Relaxed structures: LaCeCl6

One point defect at a time was put into LaCeCl6: La interstitial; H interstitial; Kr interstitial. The perfect cell has 24 atoms. Its lattice was held, and the atoms relaxed.

LaCeCl6 (P-6), spin-polarized, relaxed in PBEsol (VASP):
{"group": "P-6", "cell": {"a": 7.436, "c": 4.242}, "sites": [["Ce", "1d", "1/3", "2/3", 0.5], ["Cl", "3j", 0.0879, 0.698, 0], ["Cl", "3k", 0.3868, 0.0841, 0.5], ["La", "1e", "2/3", "1/3", 0]]}

A neutral La interstitial in LaCeCl6 (P-6), 24-atom cell, spin-polarized, relaxed in PBEsol (VASP):
{"group": "R3", "cell": {"a": 12.879, "c": 12.726}, "sites": [["Ce", "9b", 0.0012, 0.324, 0.3296], ["Cl", "9b", 0.068, 0.8409, 0.3295], ["Cl", "9b", 0.0768, 0.848, 0.9909], ["Cl", "9b", 0.0817, 0.5782, 0.316], ["Cl", "9b", 0.1726, 0.4414, 0.8248], ["Cl", "9b", 0.1894, 0.4536, 0.1701], ["Cl", "9b", 0.1995, 0.4635, 0.4755], ["La", "3a", 0, 0, 0.6572], ["La", "9b", 0.0118, 0.671, 0.8235]]}

A neutral Kr interstitial in LaCeCl6 (P-6), 24-atom cell, spin-polarized, relaxed in PBEsol (VASP):
{"group": "R3", "cell": {"a": 12.879, "c": 12.726}, "sites": [["Ce", "9b", 0.005, 0.3344, 0.9868], ["Cl", "9b", 0.0695, 0.8421, 0.3249], ["Cl", "9b", 0.0736, 0.5797, 0.3193], ["Cl", "9b", 0.0767, 0.8498, 0.9837], ["Cl", "9b", 0.1719, 0.4358, 0.4804], ["Cl", "9b", 0.1731, 0.4323, 0.1563], ["Cl", "9b", 0.1767, 0.4439, 0.8233], ["Kr", "3a", 0, 0, 0.6459], ["La", "9b", 0.0076, 0.6673, 0.821]]}
